Crystal record: GdSc4 (I4/mmm)

This crystal was derived from YSc4 (I4/mmm) by replacing Y by Gd.

The geometry is from PBEsol (our DFT code, 420 eV cutoff) under symmetry constraints. Single-point runs followed with MVS (VASP). Values from the machine-learned potential MACE-MPA-0 follow a separate relaxation.

Computing times, on virtual CPUs of a shared AMD EPYC server
Method | k-points | One run
PBEsol (our DFT code) | 11×11×11 | 91 s on 2 CPUs
MVS (VASP) | 11×11×11 | not given
MACE-MPA-0 | n/a | under 1 s on 1 CPU
One run is the wall time to compute the 5-atom cell from scratch, at fixed geometry with those k-points, plus any analysis of its bands, orbitals and charges, which differs between methods.

PBEsol: Without U the 4f levels lie too near the Fermi level. MVS: Without U the 4f levels lie too near the Fermi level. MVS is the meta-GGA “made very simple”, a forerunner of SCAN. Bulk GdSc4 was computed with parallel spins. At its relaxed geometry under PBEsol, the lower of two antiparallel starts ends about 35 meV per magnetic atom lower, so the moment, gap and stability given are not the ground state's.

The crystal is tetragonal (I4/mmm). Its primitive cell in JSON:
{"lattice_angstrom": [[0.0, -3.2839, 0.0], [-3.2839, 0.0, 0.0], [1.642, -1.642, -11.5167]], "species": ["Sc", "Sc", "Sc", "Sc", "Gd"], "fractional": [[0.2015, 0.7985, 0.5969], [0.7985, 0.2015, 0.4031], [0.3947, 0.6053, 0.2105], [0.6053, 0.3947, 0.7895], [0.0, 0.0, 0.0]]}

At 0 K, PBEsol finds no imaginary vibration at the zone centre. In PBEsol it is unstable against its elements.

Method | Formation energy (eV/atom) | Spin moment per atom (μB) | Volume per atom (Å³) | Bulk modulus (GPa)
PBEsol | 0.053 | 1.41 | 24.84 | 50
MACE-MPA-0 | 0.056 | n/a | 26.23 | 46
MVS | n/a | 1.54 | n/a | n/a

It has no band gap in PBEsol, and the states at the Fermi level are mainly Sc d. r2SCAN in our DFT code has no result, as it relaxes the crystal to another structure. r2SCAN in the program VASP has no result, as it relaxes the crystal to another structure.